Relaxed structures: Ca2Pt6Si3

In Ca2Pt6Si3, one Si atom in 9 was replaced by As, In or Sn. All runs used one cell of 33 atoms, in which the atoms and the lattice relaxed.

Ca2Pt6Si3 (P31m), relaxed in BEEF-vdW (VASP):
{"group": "P31m", "cell": {"a": 7.406, "c": 4.222}, "sites": [["Ca", "2b", "1/3", "2/3", 0.9998], ["Pt", "3c", 0, 0.2177, 0.9999], ["Pt", "3c", 0, 0.6858, 0.5003], ["Si", "3c", 0, 0.3685, 0.4999]]}

Ca2Pt6Si3 (P31m), relaxed in r2SCAN+D3(BJ)-ATM (our DFT code):
{"group": "P31m", "cell": {"a": 7.291, "c": 4.154}, "sites": [["Ca", "2b", "1/3", "2/3", 0.9997], ["Pt", "3c", 0, 0.2169, 0.9999], ["Pt", "3c", 0, 0.69, 0.5005], ["Si", "3c", 0, 0.3713, 0.4998]]}

Ca2Pt6Si3 (P31m), relaxed in HSE06 (our DFT code):
{"group": "P31m", "cell": {"a": 7.301, "c": 4.164}, "sites": [["Ca", "2b", "1/3", "2/3", 0.0002], ["Pt", "3c", 0, 0.3089, 0.4996], ["Pt", "3c", 0, 0.7827, 0.0001], ["Si", "3c", 0, 0.6285, 0.5002]]}

As substituting for Si in Ca2Pt6Si3 (P31m), 1 in 9, relaxed in r2SCAN (our DFT code):
33
Lattice="7.3245 0.0104 4.1903 -3.6537 6.3283 4.1911 -3.6713 -6.338 4.1903" pbc="T T T"
Pt -1.15 -1.967 2.1
Pt 2.278 0.013 2.1
Pt -1.075 1.862 2.085
Pt -2.875 -4.959 4.193
Ca -3.667 -2.113 4.193
Pt 0.79 -1.368 4.201
Pt -1.59 0.004 4.198
Pt 5.732 0.01 4.193
Pt 0.791 1.379 4.198
Ca 3.663 2.119 4.193
Pt -2.868 4.968 4.267
Pt 2.524 -4.372 6.283
Si -2.295 -4.001 6.291
Si 1.361 -2.358 6.261
Pt -1.161 -1.972 6.278
Pt -5.022 0.05 6.279
Si -2.702 0.008 6.285
Pt 2.288 0.02 6.278
Si 4.613 -0.013 6.291
Pt -1.137 1.969 6.289
Si 1.344 2.344 6.285
Si -2.299 3.982 6.316
Pt 2.468 4.374 6.279
Pt 0.784 -1.358 8.295
Ca -3.669 -2.103 8.384
Pt -1.591 0.006 8.373
Pt 0.79 1.381 8.373
Ca -3.669 2.1 8.381
Ca 3.656 2.126 8.384
Ca 0.016 4.227 8.381
As 1.356 -2.348 10.475
Si -2.713 -0.011 10.478
Si 1.366 2.344 10.478

As substituting for Si in Ca2Pt6Si3 (P31m), 1 in 9, relaxed in PBEsol (our DFT code):
33
Lattice="7.2782 0.0029 4.161 -3.6361 6.2979 4.1601 -3.6417 -6.3016 4.161" pbc="T T T"
Pt -1.12 -1.922 2.085
Pt 2.225 0.009 2.085
Pt -1.052 1.823 2.068
Pt -2.849 -4.935 4.161
Ca -3.641 -2.103 4.163
Pt 0.785 -1.359 4.17
Pt -1.578 0.001 4.168
Pt 5.698 0 4.161
Pt 0.788 1.367 4.168
Ca 3.641 2.102 4.163
Pt -2.856 4.947 4.221
Pt 2.528 -4.378 6.242
Si -2.26 -3.955 6.246
Si 1.365 -2.364 6.223
Pt -1.13 -1.926 6.235
Pt -5.033 0.047 6.232
Si -2.712 0.008 6.241
Pt 2.233 0.015 6.235
Si 4.556 -0.02 6.246
Pt -1.114 1.929 6.241
Si 1.349 2.353 6.241
Pt 2.476 4.382 6.232
Si -2.276 3.943 6.266
Ca -3.642 -2.094 8.325
Pt 0.778 -1.347 8.254
Pt -1.579 0.008 8.315
Pt 0.783 1.371 8.315
Ca -3.643 2.094 8.32
Ca 3.634 2.107 8.325
Ca 0.008 4.202 8.32
As 1.368 -2.369 10.402
Si -2.722 -0.005 10.402
Si 1.365 2.355 10.402

As substituting for Si in Ca2Pt6Si3 (P31m), 1 in 9, relaxed in BEEF-vdW (VASP):
33
Lattice="7.4226 0.0109 4.2455 -3.7017 6.4115 4.2452 -3.7208 -6.4227 4.2455" pbc="T T T"
Pt -1.18 -2.015 2.133
Pt 2.335 0.015 2.133
Pt -1.087 1.883 2.112
Pt -2.909 -5.019 4.242
Ca -0.016 -4.283 4.245
Ca 3.717 -2.128 4.245
Pt 5.801 0.01 4.242
Pt 0.803 -1.391 4.255
Pt -1.621 0.006 4.256
Pt 0.806 1.407 4.256
Pt -2.902 5.027 4.328
Si 1.371 -2.374 6.341
Pt 2.543 -4.404 6.363
Si -2.333 -4.07 6.371
Pt -1.192 -2.022 6.355
Si -2.723 0.006 6.37
Pt 2.347 0.022 6.355
Si 4.691 -0.015 6.371
Pt -5.063 0.057 6.365
Pt -1.164 2.016 6.372
Si 1.356 2.361 6.37
Si -2.337 4.047 6.4
Pt 2.482 4.413 6.365
Pt 0.798 -1.383 8.4
Ca -0.012 -4.277 8.487
Ca -3.715 -2.131 8.5
Ca 3.709 -2.128 8.487
Pt -1.62 0.004 8.485
Pt 0.806 1.405 8.485
Ca 3.703 2.151 8.5
As 1.373 -2.378 10.613
Si -2.735 -0.007 10.613
Si 1.374 2.365 10.613

As substituting for Si in Ca2Pt6Si3 (P31m), 1 in 9, relaxed in r2SCAN+D3(BJ)-ATM (our DFT code):
33
Lattice="7.3006 0.0091 4.177 -3.6425 6.309 4.1772 -3.6582 -6.3179 4.177" pbc="T T T"
Pt -1.143 -1.955 2.093
Pt 2.265 0.012 2.093
Pt -1.07 1.854 2.077
Pt -2.863 -4.943 4.179
Ca -3.655 -2.107 4.18
Pt 0.788 -1.365 4.188
Pt -1.585 0.003 4.185
Pt 5.712 0.008 4.179
Pt 0.79 1.374 4.185
Ca 3.652 2.111 4.18
Pt -2.859 4.952 4.251
Si 1.36 -2.355 6.243
Pt 2.519 -4.363 6.263
Si -2.283 -3.984 6.272
Pt -1.154 -1.961 6.259
Pt -5.013 0.048 6.257
Si -2.699 0.007 6.264
Pt 2.275 0.019 6.259
Si 4.592 -0.015 6.272
Pt -1.131 1.958 6.268
Si 1.343 2.341 6.264
Si -2.289 3.965 6.296
Pt 2.464 4.365 6.257
Pt 0.782 -1.354 8.272
Pt -1.587 0.006 8.346
Pt 0.788 1.378 8.346
Ca -3.657 -2.098 8.357
Ca -3.657 2.094 8.354
Ca 3.645 2.118 8.357
Ca 0.015 4.214 8.354
As 1.356 -2.348 10.441
Si -2.71 -0.01 10.444
Si 1.364 2.341 10.444

As substituting for Si in Ca2Pt6Si3 (P31m), 1 in 9, relaxed in HSE06 (our DFT code):
33
Lattice="7.305 0.0097 4.1932 -3.6444 6.3123 4.1938 -3.6609 -6.3214 4.1932" pbc="T T T"
Pt -1.138 -1.945 2.105
Pt 2.253 0.014 2.105
Pt -1.066 1.847 2.084
Pt -2.861 -4.944 4.202
Ca -3.657 -2.112 4.194
Pt 0.789 -1.367 4.207
Pt -1.59 0.006 4.204
Pt 5.712 0.006 4.202
Pt 0.79 1.38 4.204
Ca 3.658 2.111 4.194
Pt -2.858 4.949 4.272
Pt 2.529 -4.38 6.285
Si -2.286 -3.984 6.3
Si 1.364 -2.363 6.263
Pt -1.152 -1.953 6.285
Pt -5.031 0.044 6.279
Si -2.708 0.01 6.286
Pt 2.267 0.022 6.285
Si 4.593 -0.012 6.3
Pt -1.126 1.951 6.298
Si 1.345 2.35 6.286
Si -2.29 3.967 6.324
Pt 2.477 4.379 6.279
Pt 0.785 -1.36 8.295
Ca -3.662 -2.097 8.39
Pt -1.593 0.005 8.369
Pt 0.792 1.382 8.369
Ca -3.66 2.093 8.388
Ca 3.648 2.123 8.39
Ca 0.018 4.216 8.388
As 1.352 -2.342 10.48
Si -2.71 -0.014 10.483
Si 1.367 2.34 10.483

In substituting for Si in Ca2Pt6Si3 (P31m), 1 in 9, relaxed in r2SCAN (our DFT code):
33
Lattice="7.3521 0.0136 4.2103 -3.6674 6.3522 4.2157 -3.6878 -6.3604 4.2103" pbc="T T T"
Pt -1.176 -1.967 2.119
Pt 2.291 0.035 2.119
Pt -0.904 1.566 2.115
Pt -2.881 -4.961 4.174
Ca -0.02 -4.213 4.199
Ca 3.658 -2.089 4.199
Pt 0.784 -1.359 4.205
Pt 5.737 0.014 4.174
Pt -1.621 -0.007 4.253
Pt 0.816 1.4 4.253
Ca -3.714 2.094 4.286
Ca 0.043 4.263 4.286
Pt -2.894 5.012 4.333
Pt 2.508 -4.344 6.314
Si -2.285 -4.005 6.309
Si 1.346 -2.33 6.284
Pt -1.176 -1.97 6.278
Si -2.733 -0.01 6.343
Pt 2.294 0.034 6.278
Si 4.611 -0.023 6.309
Pt -1.147 1.986 6.31
Si 1.375 2.362 6.343
Si -2.312 4.004 6.349
Pt -5.057 0.094 6.357
Pt 2.447 4.426 6.357
Pt 0.759 -1.315 8.291
Ca -0.041 -4.24 8.362
Ca 3.693 -2.084 8.362
Pt -1.604 0.031 8.427
Pt 0.775 1.405 8.427
In 1.446 -2.504 10.519
Si -2.733 0.04 10.515
Si 1.331 2.387 10.515

In substituting for Si in Ca2Pt6Si3 (P31m), 1 in 9, relaxed in PBEsol (our DFT code):
33
Lattice="7.2968 -0.0007 4.1834 -3.6485 6.3194 4.1825 -3.6478 -6.3196 4.1834" pbc="T T T"
Pt -1.139 -1.912 2.103
Pt 2.225 0.031 2.103
Pt -0.868 1.504 2.101
Pt -2.841 -4.935 4.143
Pt 5.694 -0.007 4.143
Ca -0.009 -4.184 4.172
Ca 3.628 -2.084 4.172
Pt 0.779 -1.349 4.185
Pt -1.609 -0.012 4.233
Pt 0.815 1.388 4.233
Ca -3.684 2.086 4.26
Ca 0.035 4.233 4.26
Pt -2.878 4.984 4.274
Pt 2.514 -4.354 6.273
Si -2.244 -3.954 6.27
Si 1.349 -2.337 6.258
Pt -1.141 -1.919 6.253
Si -2.757 -0.006 6.3
Pt 2.232 0.028 6.253
Si 4.547 -0.034 6.27
Pt -5.086 0.079 6.279
Pt -1.126 1.951 6.263
Si 1.384 2.385 6.3
Si -2.292 3.97 6.298
Pt 2.474 4.444 6.279
Ca -0.024 -4.226 8.303
Ca 3.672 -2.092 8.303
Pt 0.758 -1.313 8.275
Pt -1.593 0.035 8.359
Pt 0.766 1.397 8.359
Si -2.738 0.038 10.437
Si 1.336 2.391 10.437
In 1.478 -2.559 10.455

In substituting for Si in Ca2Pt6Si3 (P31m), 1 in 9, relaxed in BEEF-vdW (VASP):
33
Lattice="7.4579 0.0242 4.2702 -3.712 6.4294 4.2773 -3.7499 -6.4466 4.2702" pbc="T T T"
Pt -0.913 1.581 2.143
Pt -1.213 -2.021 2.15
Pt 2.357 0.04 2.15
Pt -2.927 -5.019 4.23
Pt 5.81 0.025 4.23
Ca -0.03 -4.264 4.259
Ca 3.707 -2.106 4.259
Pt 0.795 -1.376 4.261
Pt -1.653 -0.005 4.314
Pt 0.831 1.429 4.314
Ca -3.772 2.118 4.357
Ca 0.052 4.326 4.357
Pt -2.927 5.071 4.414
Pt 2.524 -4.371 6.402
Si -2.331 -4.078 6.398
Si 1.352 -2.343 6.362
Pt -1.215 -2.025 6.367
Si -2.745 -0.014 6.435
Pt 2.361 0.04 6.367
Si 4.697 -0.02 6.398
Pt -1.173 2.031 6.406
Si 1.384 2.37 6.435
Si -2.347 4.064 6.448
Pt -5.085 0.104 6.451
Pt 2.453 4.456 6.451
Pt 0.771 -1.335 8.393
Ca -0.056 -4.292 8.472
Ca 3.745 -2.097 8.472
Pt -1.633 0.031 8.552
Pt 0.79 1.43 8.552
In 1.456 -2.523 10.672
Si -2.755 0.046 10.666
Si 1.338 2.409 10.666

In substituting for Si in Ca2Pt6Si3 (P31m), 1 in 9, relaxed in r2SCAN+D3(BJ)-ATM (our DFT code):
33
Lattice="7.3254 0.0083 4.1968 -3.657 6.3342 4.1995 -3.6699 -6.3399 4.1968" pbc="T T T"
Pt -1.166 -1.952 2.112
Pt 2.274 0.034 2.112
Pt -0.896 1.552 2.109
Pt -2.863 -4.944 4.159
Ca -0.015 -4.199 4.185
Ca 3.644 -2.086 4.185
Pt 0.783 -1.356 4.193
Pt -1.617 -0.009 4.241
Pt 5.714 0.008 4.159
Pt 0.816 1.396 4.241
Ca -3.699 2.089 4.271
Ca 0.04 4.248 4.271
Pt -2.885 4.996 4.31
Pt 2.504 -4.337 6.294
Si -2.27 -3.986 6.289
Si 1.345 -2.329 6.268
Pt -1.166 -1.956 6.261
Si -2.734 -0.01 6.322
Pt 2.277 0.031 6.261
Si 4.587 -0.027 6.289
Pt -5.052 0.089 6.326
Pt -1.141 1.977 6.285
Si 1.376 2.363 6.322
Si -2.303 3.989 6.325
Pt 2.449 4.42 6.326
Ca -0.035 -4.231 8.334
Ca 3.681 -2.085 8.334
Pt 0.759 -1.315 8.276
Pt -1.6 0.032 8.395
Pt 0.772 1.401 8.395
In 1.453 -2.516 10.486
Si -2.729 0.039 10.477
Si 1.331 2.383 10.477

In substituting for Si in Ca2Pt6Si3 (P31m), 1 in 9, relaxed in HSE06 (our DFT code):
33
Lattice="7.3328 0.0127 4.2147 -3.6561 6.3325 4.2159 -3.6774 -6.344 4.2147" pbc="T T T"
Pt -1.164 -1.94 2.12
Pt 2.262 0.038 2.12
Pt -0.872 1.51 2.119
Pt -2.868 -4.944 4.172
Ca -0.022 -4.197 4.204
Ca 3.646 -2.08 4.204
Pt 0.782 -1.355 4.214
Pt 5.716 0.012 4.172
Pt -1.625 -0.01 4.265
Pt 0.821 1.403 4.265
Ca -3.708 2.087 4.296
Ca 0.046 4.255 4.296
Pt -2.879 4.986 4.327
Pt 2.508 -4.344 6.321
Si -2.277 -3.985 6.314
Si 1.344 -2.329 6.292
Pt -1.167 -1.948 6.288
Pt 2.27 0.037 6.288
Si 4.59 -0.02 6.314
Pt -1.138 1.971 6.307
Si -2.743 -0.011 6.351
Pt -5.071 0.079 6.352
Si 1.381 2.37 6.351
Si -2.303 3.989 6.354
Pt 2.468 4.431 6.352
Pt 0.763 -1.322 8.309
Ca -0.044 -4.234 8.359
Ca 3.689 -2.079 8.359
Pt -1.604 0.033 8.428
Pt 0.773 1.406 8.428
In 1.466 -2.539 10.529
Si -2.732 0.035 10.519
Si 1.336 2.384 10.519

Sn substituting for Si in Ca2Pt6Si3 (P31m), 1 in 9, relaxed in r2SCAN (our DFT code):
33
Lattice="7.3642 0.0229 4.2107 -3.6667 6.351 4.2186 -3.702 -6.3661 4.2107" pbc="T T T"
Pt -1.184 -1.976 2.124
Pt 2.304 0.038 2.124
Pt -0.975 1.689 2.101
Pt -2.896 -4.972 4.187
Ca -0.03 -4.232 4.205
Ca 3.68 -2.09 4.205
Pt 0.789 -1.366 4.204
Pt -1.607 0 4.239
Pt 5.754 0.022 4.187
Pt 0.803 1.391 4.239
Ca -3.713 2.091 4.276
Ca 0.045 4.261 4.276
Pt -2.897 5.017 4.375
Pt 2.518 -4.361 6.309
Si -2.312 -4.017 6.314
Si 1.357 -2.351 6.266
Pt -1.183 -1.989 6.275
Si -2.706 -0.012 6.338
Pt 2.314 0.03 6.275
Si 4.635 -0.006 6.314
Pt -1.14 1.974 6.33
Si 1.363 2.338 6.338
Pt -5.024 0.106 6.35
Si -2.303 3.989 6.37
Pt 2.42 4.404 6.35
Pt 0.762 -1.319 8.257
Ca -0.048 -4.239 8.373
Ca 3.695 -2.078 8.373
Pt -1.602 0.016 8.434
Pt 0.787 1.395 8.434
Sn 1.386 -2.4 10.527
Si -2.736 0.035 10.528
Si 1.338 2.387 10.528

Sn substituting for Si in Ca2Pt6Si3 (P31m), 1 in 9, relaxed in PBEsol (our DFT code):
33
Lattice="7.3108 0.0084 4.1831 -3.6506 6.3231 4.1874 -3.6627 -6.3272 4.1831" pbc="T T T"
Pt -1.148 -1.926 2.109
Pt 2.242 0.032 2.109
Pt -0.942 1.631 2.086
Pt -2.857 -4.946 4.155
Ca -0.016 -4.205 4.175
Ca 3.65 -2.089 4.175
Pt 0.783 -1.356 4.181
Pt -1.596 -0.003 4.216
Pt 5.712 0.002 4.155
Pt 0.801 1.381 4.216
Ca -3.686 2.082 4.252
Ca 0.04 4.233 4.252
Pt -2.884 4.995 4.316
Si 1.358 -2.353 6.239
Pt -1.149 -1.939 6.238
Pt 2.254 0.025 6.238
Pt 2.52 -4.365 6.273
Si -2.269 -3.968 6.272
Si -2.724 -0.007 6.297
Si 4.571 -0.019 6.272
Pt -5.045 0.099 6.291
Pt -1.122 1.943 6.282
Si 1.368 2.356 6.297
Si -2.286 3.959 6.317
Pt 2.437 4.418 6.291
Pt 0.758 -1.313 8.237
Ca -0.033 -4.225 8.313
Ca 3.675 -2.084 8.313
Pt -1.589 0.021 8.372
Pt 0.776 1.387 8.372
Sn 1.414 -2.45 10.46
Si -2.742 0.038 10.451
Si 1.338 2.394 10.451

Sn substituting for Si in Ca2Pt6Si3 (P31m), 1 in 9, relaxed in BEEF-vdW (VASP):
33
Lattice="7.4656 0.031 4.2707 -3.7105 6.4268 4.2787 -3.7597 -6.4499 4.2707" pbc="T T T"
Pt -0.985 1.707 2.131
Pt -1.218 -2.027 2.16
Pt 2.365 0.041 2.16
Pt -2.937 -5.029 4.243
Pt 5.823 0.029 4.243
Ca -0.037 -4.283 4.267
Ca 3.728 -2.11 4.267
Pt 0.8 -1.386 4.261
Pt -1.639 0.001 4.299
Pt 0.819 1.42 4.299
Ca -3.768 2.116 4.343
Ca 0.051 4.321 4.343
Pt -2.929 5.073 4.451
Si 1.366 -2.366 6.347
Pt 2.535 -4.391 6.398
Si -2.356 -4.086 6.402
Pt -1.217 -2.041 6.361
Si -2.721 -0.016 6.428
Pt 2.376 0.033 6.361
Si 4.717 -0.003 6.402
Pt -5.057 0.112 6.441
Pt -1.164 2.016 6.421
Si 1.374 2.349 6.428
Pt 2.431 4.436 6.441
Si -2.336 4.046 6.465
Pt 0.774 -1.341 8.363
Ca -0.059 -4.29 8.485
Ca 3.745 -2.095 8.485
Pt -1.631 0.015 8.557
Pt 0.802 1.42 8.557
Sn 1.397 -2.419 10.679
Si -2.758 0.038 10.677
Si 1.346 2.407 10.677

Sn substituting for Si in Ca2Pt6Si3 (P31m), 1 in 9, relaxed in r2SCAN+D3(BJ)-ATM (our DFT code):
33
Lattice="7.3382 0.0194 4.1963 -3.6564 6.3331 4.2035 -3.6859 -6.3454 4.1963" pbc="T T T"
Pt -1.175 -1.963 2.116
Pt 2.287 0.036 2.116
Pt -0.968 1.676 2.092
Pt -2.88 -4.955 4.171
Ca -0.026 -4.217 4.191
Ca 3.665 -2.086 4.191
Pt 0.787 -1.362 4.191
Pt -1.603 -0.001 4.226
Pt 5.731 0.017 4.171
Pt 0.802 1.388 4.226
Ca -3.699 2.085 4.262
Ca 0.044 4.246 4.262
Pt -2.888 5.001 4.352
Si 1.355 -2.347 6.248
Pt 2.512 -4.352 6.29
Si -2.298 -3.998 6.292
Pt -1.174 -1.976 6.252
Si -2.707 -0.011 6.317
Pt 2.299 0.029 6.252
Si 4.611 -0.008 6.292
Pt -5.018 0.103 6.327
Pt -1.135 1.966 6.306
Si 1.363 2.338 6.317
Si -2.294 3.974 6.345
Pt 2.42 4.397 6.327
Pt 0.76 -1.317 8.237
Ca -0.044 -4.227 8.344
Ca 3.683 -2.076 8.344
Pt -1.597 0.018 8.404
Pt 0.783 1.392 8.404
Sn 1.39 -2.408 10.491
Si -2.733 0.036 10.489
Si 1.336 2.385 10.489

Sn substituting for Si in Ca2Pt6Si3 (P31m), 1 in 9, relaxed in HSE06 (our DFT code):
33
Lattice="7.3497 0.0237 4.2101 -3.6578 6.3354 4.2161 -3.6954 -6.3532 4.2101" pbc="T T T"
Pt -1.177 -1.956 2.122
Pt 2.282 0.041 2.122
Pt -0.955 1.654 2.095
Pt -2.885 -4.959 4.183
Ca -0.031 -4.22 4.206
Ca 3.67 -2.083 4.206
Pt 0.787 -1.363 4.206
Pt -1.61 0.002 4.244
Pt 5.737 0.019 4.183
Pt 0.803 1.395 4.244
Ca -3.707 2.086 4.279
Ca 0.047 4.253 4.279
Pt -2.885 4.996 4.368
Pt 2.518 -4.362 6.308
Si -2.308 -4.001 6.313
Si 1.357 -2.35 6.267
Pt -1.177 -1.973 6.275
Si -2.714 -0.014 6.337
Pt 2.297 0.033 6.275
Si 4.619 -0.002 6.313
Pt -5.035 0.095 6.344
Pt -1.131 1.959 6.332
Si 1.369 2.343 6.337
Pt 2.435 4.408 6.344
Si -2.295 3.976 6.368
Pt 0.765 -1.326 8.263
Ca -0.05 -4.233 8.366
Ca 3.69 -2.073 8.366
Pt -1.602 0.016 8.427
Pt 0.787 1.395 8.427
Sn 1.397 -2.42 10.526
Si -2.737 0.034 10.521
Si 1.339 2.387 10.521
